Relaxed structures: Hf2NbTe2

One point defect at a time was put into Hf2NbTe2: Hf-on-Te antisite; Hf vacancy; Te-on-Hf antisite. The perfect cell has 25 atoms. Its lattice was held, and the atoms relaxed.

Hf2NbTe2 (I4/mmm), relaxed in rev-vdW-DF2 (VASP):
{"group": "I4/mmm", "cell": {"a": 3.642, "c": 17.893}, "sites": [["Hf", "4e", 0, 0, 0.4118], ["Nb", "2a", 0, 0, 0], ["Te", "4e", 0, 0, 0.1672]]}

A neutral Hf-on-Te antisite in Hf2NbTe2 (I4/mmm), 25-atom cell, relaxed in r2SCAN+D3(BJ) (VASP):
{"group": "I4", "cell": {"a": 8.13, "c": 17.972}, "sites": [["Hf", "2a", 0, 0, 0.5689], ["Hf", "2a", 0, 0, 0.8128], ["Hf", "2a", 0, 0, 0.9913], ["Hf", "8c", 0.0997, 0.3034, 0.3111], ["Hf", "8c", 0.1003, 0.3093, 0.4837], ["Nb", "2a", 0, 0, 0.4086], ["Nb", "8c", 0.097, 0.2976, 0.8995], ["Te", "2a", 0, 0, 0.2391], ["Te", "8c", 0.1022, 0.2978, 0.7332], ["Te", "8c", 0.1244, 0.3056, 0.0673]]}

A neutral Hf-on-Te antisite in Hf2NbTe2 (I4/mmm), 25-atom cell, relaxed in rev-vdW-DF2 (VASP):
{"group": "I4", "cell": {"a": 8.143, "c": 17.893}, "sites": [["Hf", "2a", 0, 0, 0.0125], ["Hf", "2a", 0, 0, 0.1911], ["Hf", "2a", 0, 0, 0.7704], ["Hf", "8c", 0.0998, 0.3032, 0.5114], ["Hf", "8c", 0.1008, 0.3084, 0.684], ["Nb", "2a", 0, 0, 0.6087], ["Nb", "8c", 0.0966, 0.298, 0.0994], ["Te", "2a", 0, 0, 0.4372], ["Te", "8c", 0.1023, 0.2978, 0.9314], ["Te", "8c", 0.1205, 0.3049, 0.2688]]}

A neutral Hf vacancy in Hf2NbTe2 (I4/mmm), 25-atom cell, relaxed in r2SCAN+D3(BJ) (VASP):
{"group": "I4", "cell": {"a": 8.13, "c": 17.972}, "sites": [["Hf", "2a", 0, 0, 0.9872], ["Hf", "8c", 0.0986, 0.2999, 0.3096], ["Hf", "8c", 0.105, 0.2994, 0.4864], ["Nb", "2a", 0, 0, 0.3988], ["Nb", "8c", 0.0992, 0.3011, 0.8999], ["Te", "2a", 0, 0, 0.2334], ["Te", "2a", 0, 0, 0.5646], ["Te", "8c", 0.0984, 0.2951, 0.7398], ["Te", "8c", 0.0984, 0.3013, 0.0652]]}

A neutral Hf vacancy in Hf2NbTe2 (I4/mmm), 25-atom cell, relaxed in rev-vdW-DF2 (VASP):
{"group": "I4", "cell": {"a": 8.143, "c": 17.893}, "sites": [["Hf", "2a", 0, 0, 0.1864], ["Hf", "8c", 0.0977, 0.2995, 0.5099], ["Hf", "8c", 0.1046, 0.2997, 0.6864], ["Nb", "2a", 0, 0, 0.5985], ["Nb", "8c", 0.0995, 0.3017, 0.1], ["Te", "2a", 0, 0, 0.4312], ["Te", "2a", 0, 0, 0.766], ["Te", "8c", 0.098, 0.2941, 0.9383], ["Te", "8c", 0.0984, 0.3011, 0.267]]}

A neutral Te-on-Hf antisite in Hf2NbTe2 (I4/mmm), 25-atom cell, relaxed in r2SCAN+D3(BJ) (VASP):
{"group": "I4", "cell": {"a": 8.13, "c": 17.972}, "sites": [["Hf", "2a", 0, 0, 0.9987], ["Hf", "8c", 0.1011, 0.2988, 0.3077], ["Hf", "8c", 0.1017, 0.3004, 0.4863], ["Nb", "2a", 0, 0, 0.3975], ["Nb", "8c", 0.1006, 0.3041, 0.899], ["Te", "2a", 0, 0, 0.2326], ["Te", "2a", 0, 0, 0.5636], ["Te", "2a", 0, 0, 0.8448], ["Te", "8c", 0.1012, 0.303, 0.0657], ["Te", "8c", 0.1044, 0.3104, 0.732]]}

A neutral Te-on-Hf antisite in Hf2NbTe2 (I4/mmm), 25-atom cell, relaxed in rev-vdW-DF2 (VASP):
{"group": "I4", "cell": {"a": 8.143, "c": 17.893}, "sites": [["Hf", "2a", 0, 0, 0.1983], ["Hf", "8c", 0.1007, 0.2986, 0.5081], ["Hf", "8c", 0.1018, 0.3003, 0.6865], ["Nb", "2a", 0, 0, 0.5978], ["Nb", "8c", 0.1008, 0.3048, 0.0989], ["Te", "2a", 0, 0, 0.0427], ["Te", "2a", 0, 0, 0.4308], ["Te", "2a", 0, 0, 0.7655], ["Te", "8c", 0.101, 0.303, 0.2674], ["Te", "8c", 0.1039, 0.3097, 0.9303]]}
